Computed properties of NaGaSe2 (P-6m2)

NaGaSe2 was built from InGaSe2 (P-6m2; itself made from InSe by substitution) by replacing In by Na.

How was it computed?
Structure relaxed by PBE+D3(BJ) in the program VASP.

Computing times, on virtual CPUs of a shared server
Method | k-points | One run
PBE+D3(BJ) (VASP) | 11×11×2 | 3.2 min on 1 CPU
LAK (VASP) | 11×11×2 | 24 min on 2 CPUs
One run is the wall time to compute the 8-atom cell from scratch, at fixed geometry with those k-points, plus any analysis of its bands, orbitals and charges, which differs between methods.

A machine-learned potential finds that this structure, once disturbed, distorts and gains at least 346 meV per atom. The density of states is a broadened average over interpolated bands, and can be 20% or more from the value at the Fermi level itself.

What does the calculation predict?
Property | PBE+D3(BJ)
Formation energy (eV/atom) | −0.248
Volume per atom (Å³) | 26.82
Density of states at E_F (states/eV per atom) | 0.54
Highest phonon at Γ (cm⁻¹) | 290

It has no band gap in PBE+D3(BJ), and the states at the Fermi level are mainly Se p.

What is known of its stability?
At 0 K, PBE+D3(BJ) finds a vibration that is very soft or unstable.

Where are the atoms?
The crystal is hexagonal (P-6m2). Its primitive cell in extended XYZ format, in Å:
8
Lattice="3.7778 0 0 -1.8889 3.2717 0 0 0 17.3619" pbc="T T T"
Ga 0 0 1.227
Ga 0 0 16.135
Se 0 0 5.328
Se 0 2.181 14.971
Se 0 2.181 2.391
Se 0 0 12.034
Na 0 2.181 10.393
Na 0 2.181 6.969